Relaxed structures: SrAgIn

Films of SrAgIn with (10-10) faces were cut to different thicknesses. Each has the bulk's composition, and bare surfaces. Indices refer to the conventional cell of the ordered crystal (P-62m). The in-plane lattice was held at the bulk's, and all atoms relaxed.

The (10-10) surface of SrAgIn (P-62m), 6.7 Å film, relaxed in r2SCAN:
9
Lattice="7.955 0 0 0 4.463 0 0 0 18.5822" pbc="T T F"
Sr 5.53 0 6.564
Ag 0.102 2.231 7.135
In 2.961 2.231 7.654
Sr 0.748 0 9.291
Ag 4.009 0 9.291
In 5.9 2.231 9.291
In 2.961 2.231 10.928
Ag 0.102 2.231 11.447
Sr 5.53 0 12.018

The (10-10) surface of SrAgIn (P-62m), 6.7 Å film, relaxed in PBEsol:
9
Lattice="7.8394 0 0 0 4.4196 0 0 0 18.5822" pbc="T T F"
Sr 5.466 0 6.582
Ag 0.085 2.21 7.176
In 2.907 2.21 7.669
Sr 0.727 0 9.291
Ag 3.966 0 9.291
In 5.827 2.21 9.291
In 2.907 2.21 10.914
Ag 0.085 2.21 11.406
Sr 5.466 0 12

The (10-10) surface of SrAgIn (P-62m), 13.5 Å film, relaxed in r2SCAN:
18
Lattice="7.955 0 0 0 4.463 0 0 0 25.3311" pbc="T T F"
Sr 5.49 0 6.484
Ag 0.113 2.231 7.007
In 3.01 2.231 7.614
Sr 0.718 0 9.178
In 5.906 2.231 9.208
Ag 3.996 0 9.321
In 2.974 2.231 10.883
Ag 0 2.231 11.517
Sr 5.636 0 12.058
Sr 1.658 0 13.273
Ag 3.977 2.231 13.814
In 6.951 2.231 14.448
Ag 0.018 0 16.01
In 1.929 2.231 16.123
Sr 4.696 0 16.153
In 6.988 2.231 17.718
Ag 4.091 2.231 18.324
Sr 1.512 0 18.847

The (10-10) surface of SrAgIn (P-62m), 13.5 Å film, relaxed in PBEsol:
18
Lattice="7.8394 0 0 0 4.4196 0 0 0 25.3311" pbc="T T F"
Sr 5.43 0 6.557
Ag 0.094 2.21 7.119
In 2.943 2.21 7.657
Sr 0.697 0 9.25
Ag 3.94 0 9.349
In 5.832 2.21 9.26
In 2.945 2.21 10.916
Ag 7.838 2.21 11.549
Sr 5.559 0 12.07
Sr 1.639 0 13.261
Ag 3.919 2.21 13.782
In 6.864 2.21 14.415
Ag 0.02 0 15.982
Sr 4.617 0 16.081
In 1.912 2.21 16.071
In 6.863 2.21 17.674
Ag 4.014 2.21 18.212
Sr 1.51 0 18.774

The (10-10) surface of SrAgIn (P-62m), 20.2 Å film, relaxed in r2SCAN:
27
Lattice="7.955 0 0 0 4.463 0 0 0 32.0799" pbc="T T F"
Sr 5.512 0 6.426
Ag 0.13 2.231 6.929
In 3.034 2.231 7.569
Sr 0.73 0 9.104
In 5.91 2.231 9.156
Ag 4.007 0 9.267
In 2.968 2.231 10.832
Ag 0.006 2.231 11.42
Sr 5.641 0 12.006
Sr 1.621 0 13.214
Ag 3.965 2.231 13.722
In 6.977 2.231 14.389
Sr 4.641 0 16.04
Ag 7.924 0 16.04
In 1.896 2.231 16.04
In 6.977 2.231 17.691
Ag 3.965 2.231 18.358
Sr 1.621 0 18.865
Sr 5.641 0 20.074
Ag 0.006 2.231 20.66
In 2.968 2.231 21.248
Ag 4.007 0 22.813
In 5.91 2.231 22.924
Sr 0.73 0 22.976
In 3.034 2.231 24.511
Ag 0.13 2.231 25.151
Sr 5.512 0 25.654

The (10-10) surface of SrAgIn (P-62m), 20.2 Å film, relaxed in PBEsol:
27
Lattice="7.8394 0 0 0 4.4196 0 0 0 32.0799" pbc="T T F"
Sr 5.442 0 6.543
Ag 0.102 2.21 7.097
In 2.958 2.21 7.663
Sr 0.706 0 9.23
Ag 3.952 0 9.342
In 5.835 2.21 9.25
In 2.934 2.21 10.91
Ag 0.005 2.21 11.507
Sr 5.56 0 12.068
Sr 1.611 0 13.25
Ag 3.91 2.21 13.757
In 6.88 2.21 14.4
Sr 4.577 0 16.04
Ag 7.816 0 16.04
In 1.891 2.21 16.04
In 6.88 2.21 17.68
Ag 3.91 2.21 18.323
Sr 1.611 0 18.83
Sr 5.56 0 20.012
Ag 0.005 2.21 20.573
In 2.934 2.21 21.17
Ag 3.952 0 22.738
In 5.835 2.21 22.83
Sr 0.706 0 22.85
In 2.958 2.21 24.417
Ag 0.102 2.21 24.983
Sr 5.442 0 25.537
